Relaxed structures: BN

In a sheet of BN, one B atom in 16 was replaced by Al, Si or Ge. All runs used one cell of 32 atoms, in which the atoms and the in-plane lattice relaxed.

Al substituting for B in a sheet of BN, 1 in 16, relaxed in PBE (GPAW):
32
Lattice="10.1287 0 0 -5.0644 8.7717 0 0 0 13.0038" pbc="T T F"
Al 0 0 5.734
N 0 1.708 6.046
N -3.585 7.918 6.046
N 3.585 7.918 6.046
N 2.534 1.463 6.406
N 7.595 1.463 6.406
B -1.282 2.265 6.374
B 1.282 2.265 6.374
N 5.064 5.846 6.406
B -3.744 6.528 6.374
B 3.744 6.528 6.374
B -2.461 8.75 6.374
B 2.461 8.75 6.374
N 5.064 1.464 6.604
B 3.797 2.192 6.558
B 6.331 2.192 6.558
N 3.8 3.653 6.604
N 6.328 3.653 6.604
B 5.064 4.387 6.558
B 5.064 0.005 6.679
N -1.277 3.679 6.674
N 1.277 3.679 6.674
B 0 4.394 6.716
B 2.537 4.383 6.679
B 7.592 4.383 6.679
N -2.517 5.826 6.674
N 2.517 5.826 6.674
B -1.259 6.575 6.716
B 1.259 6.575 6.716
N -1.239 8.038 6.674
N 1.239 8.038 6.674
N 0 5.848 6.778

Si substituting for B in a sheet of BN, 1 in 16, spin-polarized, relaxed in PBE (GPAW):
32
Lattice="10.0936 0 0 -5.0468 8.7413 0 0 0 13.0038" pbc="T T F"
Si 10.08 0.005 5.559
N -0.013 1.593 6.225
N -3.685 7.952 6.225
N 3.658 7.952 6.225
B -1.287 2.23 6.448
B 1.26 2.23 6.448
B -3.77 6.531 6.448
B 3.743 6.531 6.448
B -2.496 8.737 6.448
B 2.469 8.737 6.448
N 2.512 1.463 6.453
N 7.554 1.463 6.453
N 5.033 5.83 6.453
N 5.033 1.463 6.594
B 3.772 2.191 6.559
B 6.294 2.191 6.559
N 3.773 3.646 6.594
N 6.294 3.646 6.594
B 5.033 4.375 6.559
B 5.033 0.008 6.653
N -1.281 3.661 6.656
N 1.254 3.661 6.656
B -0.013 4.38 6.685
B 2.513 4.374 6.653
B 7.554 4.374 6.653
N -2.528 5.82 6.656
N -0.013 5.832 6.727
N 2.501 5.82 6.656
B -1.271 6.558 6.685
B 1.244 6.558 6.685
N -1.26 8.016 6.656
N 1.233 8.016 6.656

Ge substituting for B in a sheet of BN, 1 in 16, spin-polarized, relaxed in PBE (GPAW):
32
Lattice="10.0948 0 0 -5.0474 8.7423 0 0 0 13.0038" pbc="T T F"
N -0.006 5.826 6.214
B 5.041 0.002 6.316
N -1.276 3.655 6.312
N 1.264 3.655 6.312
B -0.006 4.373 6.27
B 2.521 4.367 6.316
B 7.562 4.367 6.316
N -2.521 5.812 6.312
N 2.509 5.812 6.312
B -1.264 6.553 6.27
B 1.252 6.553 6.27
N -1.251 8.011 6.312
N 1.24 8.011 6.312
N 5.041 1.457 6.4
B 3.78 2.184 6.446
B 6.303 2.184 6.446
N 3.781 3.64 6.4
N 6.302 3.64 6.4
B 5.041 4.369 6.446
N 2.52 1.457 6.586
N 7.562 1.457 6.586
B -1.282 2.233 6.59
B 1.27 2.233 6.59
N 5.041 5.823 6.586
B -3.756 6.518 6.59
B 3.744 6.518 6.59
B -2.48 8.728 6.59
B 2.468 8.728 6.59
N -0.006 1.637 6.869
N -3.634 7.921 6.869
N 3.622 7.921 6.869
Ge 5.041 8.74 7.7
